Crystal record: Cs2SrSnCl6 (Fm-3m)

This crystal was built from Cs2MgSnCl6 (Fm-3m) by replacing Mg by Sr.

HSE06: hybrid DFT (VASP), gave the structure
r2SCAN: meta-GGA DFT (VASP), relaxed for itself
PET-MAD-S 1.6: machine-learned potential, relaxed for itself

Computing times, on virtual CPUs of a shared Intel Xeon server
Method | k-points | One run
HSE06 (VASP) | 3×3×3 | not given
r2SCAN (VASP) | 5×5×5 | not given
MS2 (GPAW) | 5×5×5 | 8.8 min on 2 CPUs
DD-RSH-CAM (VASP) | 3×3×3 | not given
PET-MAD-S 1.6 | n/a | under 1 s on 1 CPU
One run is the wall time to compute the 10-atom cell from scratch, at fixed geometry with those k-points, plus any analysis of its bands, orbitals and charges, which differs between methods. One run of DD-RSH-CAM (VASP) leaves out the run for its permittivity. Semilocal runs correct the energies, forces and stresses of HSE06 (VASP) for a coarse k-mesh, and a single run's time leaves them out.

A machine-learned potential finds that this structure, once disturbed, distorts and gains at least 11 meV per atom.

The crystal is cubic (Fm-3m). Its primitive cell in fractional coordinates:
a, b, c = 8.01, 8.01, 8.01 Å; α, β, γ = 60°, 60°, 60°
Sr 0 0 0
Cl 0.7484 0.2516 0.2516
Cl 0.2516 0.7484 0.7484
Cl 0.2516 0.7484 0.2516
Cl 0.7484 0.2516 0.7484
Cl 0.2516 0.2516 0.7484
Cl 0.7484 0.7484 0.2516
Sn 0.5 0.5 0.5
Cs 0.25 0.25 0.25
Cs 0.75 0.75 0.75

Sr has 6 Cl at 2.85 Å; Sn has 6 Cl at 2.81 Å.

Property | Method and value
Band gap (eV) | HSE06 gives 4.47, r2SCAN gives 3.92
Formation energy (eV/atom) | HSE06 gives −1.944, r2SCAN gives −2.098, PET-MAD-S 1.6 gives −2.132
Volume per atom (Å³) | HSE06 gives 36.34, r2SCAN gives 35.75, PET-MAD-S 1.6 gives 35.59
Bulk modulus (GPa) | PET-MAD-S 1.6 gives 23
Harmonic-mean electron mass (m_e) | r2SCAN gives 0.592
Harmonic-mean hole mass (m_e) | r2SCAN gives 0.81

In HSE06 the gap is direct. The hybrid DD-RSH-CAM in the program VASP disagrees on the band gap, giving 5.82 eV.

At 0 K, PBEsol in the program GPAW finds it unstable, with imaginary vibration at the zone centre (down to 50i cm⁻¹).